Relaxed structures: Al3Ga5As8

One point defect at a time was put into Al3Ga5As8: As vacancy (site 5 of 8); As-on-Al antisite (site 1 of 3). The perfect cell has 32 atoms. Its lattice was held, and the atoms relaxed.

Al3Ga5As8 (P1), relaxed in PBE (GPAW):
32
Lattice="-6.7478 2.0372 0.0034 0 8.149 0 -4.2871 -2.0372 -13.8682" pbc="T T T"
Ga -4.285 -2.037 -13.863
Ga -4.285 2.038 -13.863
As -10.413 2.037 -12.551
As -10.413 6.112 -12.551
Al -7.965 2.037 -12.133
Al -7.965 6.112 -12.133
As -7.351 0 -10.849
As -7.351 4.075 -10.849
Al -4.907 0 -10.403
Al -4.907 4.075 -10.403
As -4.3 2.037 -9.12
As -4.3 6.112 -9.12
Ga -8.589 4.075 -8.673
Ga -8.589 8.149 -8.673
As -7.976 2.037 -7.369
As -7.976 6.112 -7.369
Ga -5.518 2.037 -6.938
Ga -5.518 6.112 -6.938
As -4.907 4.074 -5.633
As -4.907 8.149 -5.633
Ga -2.45 0 -5.197
Ga -2.45 4.075 -5.197
As -1.843 2.037 -3.886
As -1.843 6.112 -3.886
Ga -6.133 4.074 -3.459
Ga -6.133 8.149 -3.459
As -5.505 2.037 -2.158
As -5.505 6.111 -2.158
Al -3.06 2.037 -1.723
Al -3.06 6.112 -1.723
As -2.46 4.074 -0.432
As -2.46 8.149 -0.432

A neutral As vacancy (site 5 of 8) in Al3Ga5As8 (P1), 32-atom cell, spin-polarized, relaxed in PBE (GPAW):
31
Lattice="-6.7478 2.0372 0.0034 0 8.149 0 -4.2871 -2.0372 -13.8682" pbc="T T T"
Ga -11.002 4.148 -13.774
As -10.553 6.334 -12.685
As -10.436 2.057 -12.571
Al -8.034 6.394 -12.434
Al -7.992 2.136 -12.111
As -7.405 4.301 -11.03
As -7.37 0.077 -10.852
Al -4.954 4.165 -10.481
Al -4.915 0.059 -10.423
As -4.327 2.12 -9.17
As -4.31 6.154 -9.129
Ga -8.596 4.163 -8.77
Ga -8.602 8.16 -8.64
As -7.974 2.102 -7.404
As -7.968 6.1 -7.315
Ga -5.508 2.064 -6.958
Ga -5.492 6.109 -6.928
As -4.867 4.064 -5.607
As -4.884 8.16 -5.645
Ga -2.426 0.027 -5.185
Ga -2.414 3.932 -5.082
As -1.756 6.084 -3.908
As -1.84 1.89 -3.619
Ga -6.066 3.939 -3.417
Ga -6.026 8.169 -3.423
As -5.522 6.077 -2.132
As -5.328 1.965 -2.041
Al -3.141 5.634 -1.95
Al -2.854 1.535 -1.187
As -2.421 3.92 -0.366
Ga -0.346 0.197 -0.23

A neutral As-on-Al antisite (site 1 of 3) in Al3Ga5As8 (P1), 32-atom cell, relaxed in PBE (GPAW):
32
Lattice="-6.7478 2.0372 0.0034 0 8.149 0 -4.2871 -2.0372 -13.8682" pbc="T T T"
As -10.371 2.061 -12.679
As -10.431 6.105 -12.566
Al -7.967 2.065 -12.16
Al -7.992 6.101 -12.149
As -7.51 0.011 -10.872
As -7.354 4.082 -10.85
As -4.916 -0.009 -10.412
Al -4.91 4.073 -10.42
As -4.26 2.121 -9.062
As -4.274 6.008 -9.032
Ga -8.555 4.083 -8.66
Ga -8.581 8.134 -8.633
As -7.967 2.038 -7.363
As -7.953 6.104 -7.337
Ga -5.516 2.044 -6.913
Ga -5.514 6.092 -6.885
As -4.898 4.062 -5.596
As -4.888 8.152 -5.64
Ga -2.438 0.005 -5.189
Ga -2.444 4.068 -5.179
As -1.834 2.033 -3.873
As -1.836 6.114 -3.889
Ga -6.126 8.152 -3.485
Ga -6.129 4.069 -3.437
As -5.506 2.022 -2.165
As -5.498 6.126 -2.183
Al -3.068 2.032 -1.725
Al -3.062 6.12 -1.732
As -2.47 4.078 -0.454
As -2.464 8.15 -0.43
Ga -0.018 4.105 -0.051
Ga -6.749 10.171 -0.014
